Relaxed structures: TaNb2VN4

In TaNb2VN4, one V atom in 4 was replaced by Ti, Cr or W. All runs used one cell of 32 atoms, in which the atoms and the lattice relaxed.

TaNb2VN4 (P-6m2), relaxed in r2SCAN:
{"group": "P-6m2", "cell": {"a": 2.904, "c": 11.278}, "sites": [["N", "2g", 0, 0, 0.1148], ["N", "2g", 0, 0, 0.3728], ["Nb", "2h", "1/3", "2/3", 0.2431], ["Ta", "1d", "1/3", "2/3", 0.5], ["V", "1c", "1/3", "2/3", 0]]}

TaNb2VN4 (P-6m2), relaxed in r2SCAN+rVV10:
{"group": "P-6m2", "cell": {"a": 2.898, "c": 11.263}, "sites": [["N", "2g", 0, 0, 0.1147], ["N", "2g", 0, 0, 0.3728], ["Nb", "2h", "1/3", "2/3", 0.2431], ["Ta", "1d", "1/3", "2/3", 0.5], ["V", "1c", "1/3", "2/3", 0]]}

Ti substituting for V in TaNb2VN4 (P-6m2), 1 in 4, relaxed in r2SCAN:
{"group": "P-6m2", "cell": {"a": 5.827, "c": 11.28}, "sites": [["N", "2h", "1/3", "2/3", 0.1152], ["N", "2h", "1/3", "2/3", 0.3732], ["N", "6n", 0.3339, 0.167, 0.3734], ["N", "6n", 0.3348, 0.1674, 0.1175], ["Nb", "2g", 0, 0, 0.2443], ["Nb", "6n", 0.5004, 0.0008, 0.2433], ["Ta", "1b", 0, 0, 0.5], ["Ta", "3k", 0.0002, 0.5001, 0.5], ["Ti", "1a", 0, 0, 0], ["V", "3j", 0.0017, 0.5009, 0]]}

Ti substituting for V in TaNb2VN4 (P-6m2), 1 in 4, relaxed in PBEsol:
{"group": "P-6m2", "cell": {"a": 5.793, "c": 11.215}, "sites": [["N", "2h", "1/3", "2/3", 0.1151], ["N", "2h", "1/3", "2/3", 0.3729], ["N", "6n", 0.3339, 0.167, 0.3731], ["N", "6n", 0.3356, 0.1678, 0.1173], ["Nb", "2g", 0, 0, 0.244], ["Nb", "6n", 0.5004, 0.0008, 0.2433], ["Ta", "1b", 0, 0, 0.5], ["Ta", "3k", 0.0002, 0.5001, 0.5], ["Ti", "1a", 0, 0, 0], ["V", "3j", 0.001, 0.5005, 0]]}

Ti substituting for V in TaNb2VN4 (P-6m2), 1 in 4, relaxed in r2SCAN+rVV10:
{"group": "P-6m2", "cell": {"a": 5.814, "c": 11.265}, "sites": [["N", "2h", "1/3", "2/3", 0.1151], ["N", "2h", "1/3", "2/3", 0.3732], ["N", "6n", 0.3339, 0.167, 0.3734], ["N", "6n", 0.3349, 0.1675, 0.1174], ["Nb", "2g", 0, 0, 0.2443], ["Nb", "6n", 0.5004, 0.0008, 0.2433], ["Ta", "1b", 0, 0, 0.5], ["Ta", "3k", 0.0002, 0.5001, 0.5], ["Ti", "1a", 0, 0, 0], ["V", "3j", 0.0016, 0.5008, 0]]}

Cr substituting for V in TaNb2VN4 (P-6m2), 1 in 4, relaxed in r2SCAN:
{"group": "P-6m2", "cell": {"a": 5.805, "c": 11.258}, "sites": [["Cr", "1a", 0, 0, 0], ["N", "2h", "1/3", "2/3", 0.1146], ["N", "2h", "1/3", "2/3", 0.3729], ["N", "6n", 0.3329, 0.1665, 0.3725], ["N", "6n", 0.3337, 0.1668, 0.114], ["Nb", "2g", 0, 0, 0.2421], ["Nb", "6n", 0.0004, 0.5002, 0.2428], ["Ta", "1b", 0, 0, 0.5], ["Ta", "3k", 0.5, 0, 0.5], ["V", "3j", 0.501, 0.0019, 0]]}

Cr substituting for V in TaNb2VN4 (P-6m2), 1 in 4, relaxed in PBEsol:
{"group": "P-6m2", "cell": {"a": 5.772, "c": 11.195}, "sites": [["Cr", "1a", 0, 0, 0], ["N", "2h", "1/3", "2/3", 0.1145], ["N", "2h", "1/3", "2/3", 0.3726], ["N", "6n", 0.333, 0.1665, 0.3722], ["N", "6n", 0.3333, 0.1666, 0.1139], ["Nb", "2g", 0, 0, 0.2421], ["Nb", "6n", 0.0004, 0.5002, 0.2426], ["Ta", "1b", 0, 0, 0.5], ["Ta", "3k", 0.5, 0.0001, 0.5], ["V", "3j", 0.5007, 0.0015, 0]]}

Cr substituting for V in TaNb2VN4 (P-6m2), 1 in 4, relaxed in r2SCAN+rVV10:
{"group": "P-6m2", "cell": {"a": 5.793, "c": 11.243}, "sites": [["Cr", "1a", 0, 0, 0], ["N", "2h", "1/3", "2/3", 0.1145], ["N", "2h", "1/3", "2/3", 0.3729], ["N", "6n", 0.3329, 0.1665, 0.3725], ["N", "6n", 0.3336, 0.1668, 0.1139], ["Nb", "2g", 0, 0, 0.2422], ["Nb", "6n", 0.0004, 0.5002, 0.2428], ["Ta", "1b", 0, 0, 0.5], ["Ta", "3k", 0.5, 0.0001, 0.5], ["V", "3j", 0.5009, 0.0018, 0]]}

W substituting for V in TaNb2VN4 (P-6m2), 1 in 4, relaxed in r2SCAN:
{"group": "P-6m2", "cell": {"a": 5.818, "c": 11.334}, "sites": [["N", "2h", "1/3", "2/3", 0.116], ["N", "2h", "1/3", "2/3", 0.3732], ["N", "6n", 0.3338, 0.1669, 0.3736], ["N", "6n", 0.3339, 0.1669, 0.1159], ["Nb", "2g", 0, 0, 0.2465], ["Nb", "6n", 0.0007, 0.5004, 0.2441], ["Ta", "1b", 0, 0, 0.5], ["Ta", "3k", 0.5, 0.0001, 0.5], ["V", "3j", 0.0023, 0.5011, 0], ["W", "1a", 0, 0, 0]]}

W substituting for V in TaNb2VN4 (P-6m2), 1 in 4, relaxed in PBEsol:
{"group": "P-6m2", "cell": {"a": 5.786, "c": 11.269}, "sites": [["N", "2h", "1/3", "2/3", 0.1158], ["N", "2h", "1/3", "2/3", 0.3728], ["N", "6n", 0.3338, 0.1669, 0.3732], ["N", "6n", 0.3347, 0.1673, 0.1159], ["Nb", "2g", 0, 0, 0.2463], ["Nb", "6n", 0.0007, 0.5003, 0.244], ["Ta", "1b", 0, 0, 0.5], ["Ta", "3k", 0.5, 0, 0.5], ["V", "3j", 0.002, 0.501, 0], ["W", "1a", 0, 0, 0]]}

W substituting for V in TaNb2VN4 (P-6m2), 1 in 4, relaxed in r2SCAN+rVV10:
{"group": "P-6m2", "cell": {"a": 5.805, "c": 11.318}, "sites": [["N", "2h", "1/3", "2/3", 0.1159], ["N", "2h", "1/3", "2/3", 0.3732], ["N", "6n", 0.3338, 0.1669, 0.3736], ["N", "6n", 0.3341, 0.1671, 0.1158], ["Nb", "2g", 0, 0, 0.2464], ["Nb", "6n", 0.0007, 0.5004, 0.2441], ["Ta", "1b", 0, 0, 0.5], ["Ta", "3k", 0.5, 0.0001, 0.5], ["V", "3j", 0.0022, 0.5011, 0], ["W", "1a", 0, 0, 0]]}
